Computed properties of Ge7S3SeTe3 (R3m)

This crystal was built from Pb7S3SeTe3 (R3m; itself made from PbS by substitution) by replacing Pb by Ge.

r2SCAN: meta-GGA DFT (VASP), gave the structure
PBEsol: plane-wave DFT (VASP), relaxed for itself
SevenNet-0: machine-learned potential, relaxed for itself

Computing times, on virtual CPUs of a shared Intel Xeon server
Method | k-points | One run
r2SCAN (VASP) | 9×9×9 | 12 min on 16 CPUs
PBEsol (VASP) | 9×9×9 | 4.1 min on 12 CPUs
SevenNet-0 | n/a | under 1 s on 1 CPU
One run is the wall time to compute the 14-atom cell from scratch, at fixed geometry with those k-points, plus any analysis of its bands, orbitals and charges, which differs between methods.

Spin-orbit coupling is left out of the properties listed below, though the crystal holds Te. The formation energy's elemental references include the S8 molecule.

Band gap (eV): r2SCAN gives 0.07, PBEsol gives 0.00
Formation energy (eV/atom): r2SCAN gives −0.080, PBEsol gives −0.165, SevenNet-0 gives −0.148
Volume per atom (Å³): r2SCAN gives 24.22, PBEsol gives 22.44, SevenNet-0 gives 25.34

At 0 K, SevenNet-0 finds a vibration that is very soft or unstable.

The crystal is trigonal (R3m). Its primitive cell in extended XYZ format, in Å:
14
Lattice="-3.9787 0 0 -1.9894 0 -3.4457 1.9894 -24.7375 1.1486" pbc="T T T"
S 0 -15.88 0
S -3.979 -9.148 -2.297
S 0 -5.908 0
Se -1.989 -12.477 -1.149
Te -1.989 -23.13 -1.149
Te -3.979 -19.272 -2.297
Te -1.989 -2.257 -1.149
Ge -3.979 -24.668 -2.297
Ge 0 -20.811 0
Ge -1.989 -17.011 -1.149
Ge -3.979 -13.792 -2.297
Ge 0 -10.302 0
Ge -1.989 -7.068 -1.149
Ge -3.979 -3.806 -2.297